Relaxed structures: Cs5CuBi2

One point defect at a time was put into Cs5CuBi2: Bi-on-Cu antisite; Cs vacancy (14-fold site); Bi vacancy. The perfect cell has 32 atoms. Its lattice was held, and the atoms relaxed.

Cs5CuBi2 (R-3m), relaxed in r2SCAN:
{"group": "R-3m", "cell": {"a": 6.564, "c": 30.145}, "sites": [["Bi", "6c", 0, 0, 0.4148], ["Cs", "3a", 0, 0, 0], ["Cs", "6c", 0, 0, 0.1425], ["Cs", "6c", 0, 0, 0.2843], ["Cu", "3b", 0, 0, 0.5]]}

Cs5CuBi2 (R-3m), relaxed in r2SCAN+D4:
{"group": "R-3m", "cell": {"a": 6.533, "c": 30.021}, "sites": [["Bi", "6c", 0, 0, 0.4146], ["Cs", "3a", 0, 0, 0], ["Cs", "6c", 0, 0, 0.1426], ["Cs", "6c", 0, 0, 0.2842], ["Cu", "3b", 0, 0, 0.5]]}

A neutral Bi-on-Cu antisite in Cs5CuBi2 (R-3m), 32-atom cell, spin-polarized, relaxed in r2SCAN:
{"group": "R-3m", "cell": {"a": 13.128, "c": 30.145}, "sites": [["Bi", "3a", 0, 0, 0], ["Bi", "6c", 0, 0, 0.1038], ["Bi", "18h", 0.0044, 0.5022, 0.0851], ["Cs", "3b", 0, 0, 0.5], ["Cs", "6c", 0, 0, 0.2269], ["Cs", "6c", 0, 0, 0.362], ["Cs", "9d", 0, 0.5, 0.5], ["Cs", "18h", 0.001, 0.5005, 0.2159], ["Cs", "18h", 0.0065, 0.5032, 0.3605], ["Cu", "9e", 0, 0.5, 0]]}

A neutral Bi-on-Cu antisite in Cs5CuBi2 (R-3m), 32-atom cell, spin-polarized, relaxed in PBEsol (doubtful):
{"group": "R-3m", "cell": {"a": 12.881, "c": 29.708}, "sites": [["Bi", "3a", 0, 0, 0], ["Bi", "6c", 0, 0, 0.1052], ["Bi", "18h", 0.0059, 0.5029, 0.0859], ["Cs", "3b", 0, 0, 0.5], ["Cs", "6c", 0, 0, 0.23], ["Cs", "6c", 0, 0, 0.3639], ["Cs", "9d", 0, 0.5, 0.5], ["Cs", "18h", 0.0013, 0.5006, 0.784], ["Cs", "18h", 0.0073, 0.5036, 0.3612], ["Cu", "9e", 0, 0.5, 0]]}

A neutral Bi-on-Cu antisite in Cs5CuBi2 (R-3m), 32-atom cell, spin-polarized, relaxed in r2SCAN+D4:
{"group": "R-3m", "cell": {"a": 13.067, "c": 30.021}, "sites": [["Bi", "3a", 0, 0, 0], ["Bi", "6c", 0, 0, 0.104], ["Bi", "18h", 0.0044, 0.5022, 0.0854], ["Cs", "3b", 0, 0, 0.5], ["Cs", "6c", 0, 0, 0.2272], ["Cs", "6c", 0, 0, 0.362], ["Cs", "9d", 0, 0.5, 0.5], ["Cs", "18h", 0.001, 0.5005, 0.2161], ["Cs", "18h", 0.0066, 0.5033, 0.3605], ["Cu", "9e", 0, 0.5, 0]]}

A neutral Cs vacancy (14-fold site) in Cs5CuBi2 (R-3m), 32-atom cell, relaxed in r2SCAN:
{"group": "R-3m", "cell": {"a": 13.128, "c": 30.145}, "sites": [["Bi", "6c", 0, 0, 0.4147], ["Bi", "18h", 0.0098, 0.5049, 0.4158], ["Cs", "6c", 0, 0, 0.1344], ["Cs", "6c", 0, 0, 0.2853], ["Cs", "9e", 0, 0.5, 0], ["Cs", "18h", 0.0005, 0.5002, 0.1424], ["Cs", "18h", 0.021, 0.5105, 0.7125], ["Cu", "3b", 0, 0, 0.5], ["Cu", "9d", 0, 0.5, 0.5]]}

A neutral Cs vacancy (14-fold site) in Cs5CuBi2 (R-3m), 32-atom cell, relaxed in PBEsol:
{"group": "R-3m", "cell": {"a": 12.881, "c": 29.708}, "sites": [["Bi", "6c", 0, 0, 0.4139], ["Bi", "18h", 0.0096, 0.5048, 0.415], ["Cs", "6c", 0, 0, 0.1328], ["Cs", "6c", 0, 0, 0.2851], ["Cs", "9e", 0, 0.5, 0], ["Cs", "18h", 0.0001, 0.5001, 0.1412], ["Cs", "18h", 0.0207, 0.5103, 0.7125], ["Cu", "3b", 0, 0, 0.5], ["Cu", "9d", 0, 0.5, 0.5]]}

A neutral Cs vacancy (14-fold site) in Cs5CuBi2 (R-3m), 32-atom cell, relaxed in r2SCAN+D4:
{"group": "R-3m", "cell": {"a": 13.067, "c": 30.021}, "sites": [["Bi", "6c", 0, 0, 0.4145], ["Bi", "18h", 0.0097, 0.5049, 0.4156], ["Cs", "6c", 0, 0, 0.1344], ["Cs", "6c", 0, 0, 0.2852], ["Cs", "9e", 0, 0.5, 0], ["Cs", "18h", 0.0003, 0.5002, 0.1426], ["Cs", "18h", 0.0208, 0.5104, 0.7125], ["Cu", "3b", 0, 0, 0.5], ["Cu", "9d", 0, 0.5, 0.5]]}

A neutral Bi vacancy in Cs5CuBi2 (R-3m), 32-atom cell, spin-polarized, relaxed in r2SCAN:
{"group": "R3m", "cell": {"a": 13.128, "c": 30.145}, "sites": [["Bi", "3a", 0, 0, 0.088], ["Bi", "9b", 0.0015, 0.5007, 0.0845], ["Bi", "9b", 0.1701, 0.3403, 0.2475], ["Cs", "3a", 0, 0, 0.2281], ["Cs", "3a", 0, 0, 0.3649], ["Cs", "3a", 0, 0, 0.5079], ["Cs", "3a", 0, 0, 0.6406], ["Cs", "3a", 0, 0, 0.7746], ["Cs", "9b", 0.0024, 0.5012, 0.3567], ["Cs", "9b", 0.1685, 0.337, 0.9781], ["Cs", "9b", 0.1705, 0.341, 0.118], ["Cs", "9b", 0.18, 0.36, 0.5496], ["Cs", "9b", 0.1808, 0.3616, 0.8269], ["Cu", "3a", 0, 0, 0], ["Cu", "9b", 0.002, 0.501, 0.9993]]}

A neutral Bi vacancy in Cs5CuBi2 (R-3m), 32-atom cell, spin-polarized, relaxed in PBEsol:
{"group": "R3m", "cell": {"a": 12.881, "c": 29.708}, "sites": [["Bi", "3a", 0, 0, 0.0806], ["Bi", "9b", 0.1696, 0.3391, 0.4184], ["Bi", "9b", 0.1703, 0.3407, 0.2462], ["Cs", "3a", 0, 0, 0.2313], ["Cs", "3a", 0, 0, 0.3696], ["Cs", "3a", 0, 0, 0.5126], ["Cs", "3a", 0, 0, 0.6458], ["Cs", "3a", 0, 0, 0.7876], ["Cs", "9b", 0.0037, 0.5018, 0.3572], ["Cs", "9b", 0.1684, 0.3368, 0.9763], ["Cs", "9b", 0.1715, 0.343, 0.116], ["Cs", "9b", 0.1789, 0.3579, 0.5495], ["Cs", "9b", 0.1858, 0.3715, 0.8265], ["Cu", "3a", 0, 0, 0.9911], ["Cu", "9b", 0.0049, 0.5024, 0.999]]}

A neutral Bi vacancy in Cs5CuBi2 (R-3m), 32-atom cell, spin-polarized, relaxed in r2SCAN+D4:
{"group": "R3m", "cell": {"a": 13.067, "c": 30.021}, "sites": [["Bi", "3a", 0, 0, 0.0879], ["Bi", "9b", 0.0014, 0.5007, 0.0848], ["Bi", "9b", 0.1701, 0.3403, 0.2473], ["Cs", "3a", 0, 0, 0.2278], ["Cs", "3a", 0, 0, 0.3647], ["Cs", "3a", 0, 0, 0.5077], ["Cs", "3a", 0, 0, 0.6407], ["Cs", "3a", 0, 0, 0.7747], ["Cs", "9b", 0.002, 0.501, 0.3568], ["Cs", "9b", 0.1685, 0.337, 0.9778], ["Cs", "9b", 0.1704, 0.3408, 0.1178], ["Cs", "9b", 0.1804, 0.3607, 0.827], ["Cs", "9b", 0.1806, 0.3611, 0.55], ["Cu", "3a", 0, 0, 0.9995], ["Cu", "9b", 0.0021, 0.501, 0.9994]]}
